Relaxed structures: GaAlNP

Films of GaAlNP with (11-20) faces were cut to different thicknesses. Each has the bulk's composition, and bare surfaces. Indices refer to the conventional cell of the ordered crystal (P3m1). The in-plane lattice was held at the bulk's, and all atoms relaxed.

GaAlNP (P3m1), relaxed in PBE (VASP):
{"group": "P3m1", "cell": {"a": 3.491, "c": 5.858}, "sites": [["Al", "1c", "2/3", "1/3", 0.9592], ["Ga", "1a", 0, 0, 0.5409], ["N", "1a", 0, 0, 0.8822], ["P", "1c", "2/3", "1/3", 0.3678]]}

The (11-20) surface of GaAlNP (P3m1), 3.5 Å film, relaxed in PBE (VASP):
8
Lattice="5.8576 0 0 0 6.0463 0 0 0 14.7454" pbc="T T F"
P 3.76 4.775 5.982
Al 5.843 4.789 7.012
N 0.856 0.26 7.349
Ga 2.721 0.253 7.358
N 0.856 3.283 7.397
Ga 2.721 3.276 7.388
Al 5.843 1.766 7.734
P 3.76 1.752 8.764

The (11-20) surface of GaAlNP (P3m1), 5.2 Å film, relaxed in PBE (VASP):
12
Lattice="5.8576 0 0 0 6.0463 0 0 0 16.4909" pbc="T T F"
P 3.69 5.222 6.058
Ga 2.674 3.24 6.623
N 0.803 3.096 6.769
Al 0.009 4.744 6.873
P 3.763 1.948 8.245
Al 0.346 1.963 8.245
Ga 2.792 5.869 8.245
N 0.712 5.985 8.245
Al 0.009 4.744 9.618
N 0.803 3.096 9.722
Ga 2.674 3.24 9.868
P 3.69 5.222 10.433

The (11-20) surface of GaAlNP (P3m1), 7.0 Å film, relaxed in PBE (VASP):
16
Lattice="5.8576 0 0 0 6.0463 0 0 0 18.2363" pbc="T T F"
P 3.705 5.166 5.908
Ga 2.674 3.298 6.738
N 0.813 3.169 6.996
Al 5.77 4.765 7.015
Ga 2.747 5.932 7.977
N 0.725 6.019 8.206
Al 0.332 1.943 8.307
P 3.736 1.955 8.299
Al 0.332 4.966 9.929
P 3.736 4.978 9.938
N 0.725 2.996 10.031
Ga 2.747 2.909 10.259
N 0.813 0.146 11.24
Al 5.77 1.742 11.221
Ga 2.674 0.275 11.498
P 3.705 2.143 12.328
